Relaxed structures: Cu3Al

In Cu3Al, every Al atom was replaced by Ni, Zn or Pt. Each began in the structure of Cu3Al, and the atoms and the lattice relaxed within its symmetry.

Cu3Al (Pmm2), relaxed in r2SCAN (our DFT code):
{"group": "Pmm2", "cell": {"a": 2.724, "b": 4.151, "c": 4.295}, "sites": [["Al", "1a", 0, 0, 0.8129], ["Cu", "1b", 0, 0.5, 0.1876], ["Cu", "1c", 0.5, 0, 0.3148], ["Cu", "1d", 0.5, 0.5, 0.6847]]}

Cu3Al (Pmm2), relaxed in PBEsol (our DFT code):
{"group": "Pmm2", "cell": {"a": 2.712, "b": 4.136, "c": 4.294}, "sites": [["Al", "1a", 0, 0, 0.8153], ["Cu", "1b", 0, 0.5, 0.1855], ["Cu", "1c", 0.5, 0, 0.3174], ["Cu", "1d", 0.5, 0.5, 0.6819]]}

Cu3Ni (Pmm2), relaxed in MS-PBEl (VASP):
{"group": "Pmm2", "cell": {"a": 2.517, "b": 4.116, "c": 4.304}, "sites": [["Cu", "1b", 0, 0.5, 0.1643], ["Cu", "1c", 0.5, 0, 0.3349], ["Cu", "1d", 0.5, 0.5, 0.6691], ["Ni", "1a", 0, 0, 0.8316]]}

Cu3Zn (Pmm2), relaxed in r2SCAN (our DFT code):
{"group": "Pmm2", "cell": {"a": 2.567, "b": 4.185, "c": 4.434}, "sites": [["Cu", "1b", 0, 0.5, 0.1698], ["Cu", "1c", 0.5, 0, 0.3327], ["Cu", "1d", 0.5, 0.5, 0.6644], ["Zn", "1a", 0, 0, 0.8331]]}

Cu3Zn (Pmm2), relaxed in PBEsol (our DFT code):
{"group": "Pmm2", "cell": {"a": 2.556, "b": 4.169, "c": 4.419}, "sites": [["Cu", "1b", 0, 0.5, 0.1695], ["Cu", "1c", 0.5, 0, 0.3329], ["Cu", "1d", 0.5, 0.5, 0.6642], ["Zn", "1a", 0, 0, 0.8334]]}

Cu3Zn (Pmm2), relaxed in MS-PBEl (VASP):
{"group": "Pmm2", "cell": {"a": 2.572, "b": 4.182, "c": 4.429}, "sites": [["Cu", "1b", 0, 0.5, 0.1706], ["Cu", "1c", 0.5, 0, 0.3318], ["Cu", "1d", 0.5, 0.5, 0.6644], ["Zn", "1a", 0, 0, 0.8331]]}

Cu3Pt (Pmm2), relaxed in r2SCAN (our DFT code):
{"group": "Pmm2", "cell": {"a": 2.769, "b": 4.214, "c": 4.327}, "sites": [["Cu", "1b", 0, 0.5, 0.1878], ["Cu", "1c", 0.5, 0, 0.3157], ["Cu", "1d", 0.5, 0.5, 0.6815], ["Pt", "1a", 0, 0, 0.815]]}

Cu3Pt (Pmm2), relaxed in MS-PBEl (VASP):
{"group": "Pmm2", "cell": {"a": 2.721, "b": 4.211, "c": 4.348}, "sites": [["Cu", "1b", 0, 0.5, 0.1817], ["Cu", "1c", 0.5, 0, 0.3201], ["Cu", "1d", 0.5, 0.5, 0.6792], ["Pt", "1a", 0, 0, 0.8191]]}

Cu3Ni (Pmm2), held on the lattice of Cu3Al, relaxed in r2SCAN (our DFT code):
{"group": "Pmm2", "cell": {"a": 2.724, "b": 4.151, "c": 4.296}, "sites": [["Cu", "1b", 0, 0.5, 0.1818], ["Cu", "1c", 0.5, 0, 0.3161], ["Cu", "1d", 0.5, 0.5, 0.6884], ["Ni", "1a", 0, 0, 0.8137]]}

Cu3Ni (Pmm2), held on the lattice of Cu3Al, relaxed in PBEsol (our DFT code):
{"group": "Pmm2", "cell": {"a": 2.712, "b": 4.136, "c": 4.294}, "sites": [["Cu", "1b", 0, 0.5, 0.1799], ["Cu", "1c", 0.5, 0, 0.3181], ["Cu", "1d", 0.5, 0.5, 0.6863], ["Ni", "1a", 0, 0, 0.8157]]}

Cu3Ni (Pmm2), held on the lattice of Cu3Al, relaxed in MS-PBEl (VASP):
{"group": "Pmm2", "cell": {"a": 2.704, "b": 4.162, "c": 4.323}, "sites": [["Cu", "1b", 0, 0.5, 0.1793], ["Cu", "1c", 0.5, 0, 0.3207], ["Cu", "1d", 0.5, 0.5, 0.6833], ["Ni", "1a", 0, 0, 0.8167]]}
